NaAgCdGeO4 (I-4)

This crystal was built from Li2CdPbO4 (I-42m) by replacing Li by Ag, then replacing 50% of the Ag by Na in an ordered pattern, then replacing Pb by Ge.

We optimised the atoms and lattice with plane-wave r2SCAN in our DFT code, keeping the symmetry. We then ran G0W0@r2SCAN (VASP) on the result. For comparison we relaxed it with PBEsol (our DFT code).

Computing times, on virtual CPUs of a shared AMD EPYC server
Method | k-points | One run
r2SCAN (our DFT code) | 10×10×10 | 3 min on 1 CPU
PBEsol (our DFT code) | 10×10×10 | 1.8 min on 1 CPU
r2SCAN (our DFT code, second run) | 10×10×10 | 93 s on 1 CPU
HSE06 (our DFT code) | 10×10×10 | 52 s on 16 CPUs
G0W0@r2SCAN (VASP) | 4×4×4 | not given
evGW0@PBEsol (VASP) | 4×4×4 | not given
RPA@r2SCAN (VASP) | n/a | not given
One run is the wall time to compute the 8-atom cell from scratch, at fixed geometry with those k-points, plus any analysis of its bands, orbitals and charges, which differs between methods. The RPA's time for a cell covers about twenty starts of its program, on the primitive cell and several k-meshes, which count as one run.

The G0W0@r2SCAN gap is rough, as its basis and k-mesh aren't fully converged.

{"space_group": "I-4 (No. 82)", "abc_angstrom": [4.753, 4.753, 10.369], "angles": [90, 90, 90], "sites": [["Na", "2d", 0.5, 0, 0.25], ["Ag", "2c", 0, 0.5, 0.25], ["O", "8g", 0.2952, 0.2812, 0.3995], ["Cd", "2b", 0, 0, 0.5], ["Ge", "2a", 0, 0, 0]]}

Na has 4 O at 2.27 Å; Cd has 4 O at 2.20 Å; Ag has 4 O at 2.34 Å.

Property | r2SCAN | G0W0@r2SCAN | PBEsol
Band gap (eV) | 1.03 | 2.25 | 0.55
Formation energy (eV/atom) | −1.386 | n/a | −1.249
Volume per atom (Å³) | 14.64 | n/a | 14.55
Bulk modulus (GPa) | n/a | n/a | 86
Harmonic-mean electron mass (m_e) | 0.316 | n/a | 0.286
Harmonic-mean hole mass (m_e) | 3.31 | n/a | 3.14

In r2SCAN the gap is indirect; the valence edge is mainly O p and Ag d. The self-consistent evGW0@PBEsol in the program VASP gives a band gap of 2.19 eV.

At 0 K, r2SCAN finds no imaginary vibration at the zone centre. The RPA's numerical error is about 5 meV per atom in a crystal with a clear gap and 15 in one without, or at times three times that, so it doesn't resolve smaller differences. In RPA@r2SCAN (VASP), at the r2SCAN geometry, this crystal's formation energy from the elements is −1.433 eV/atom.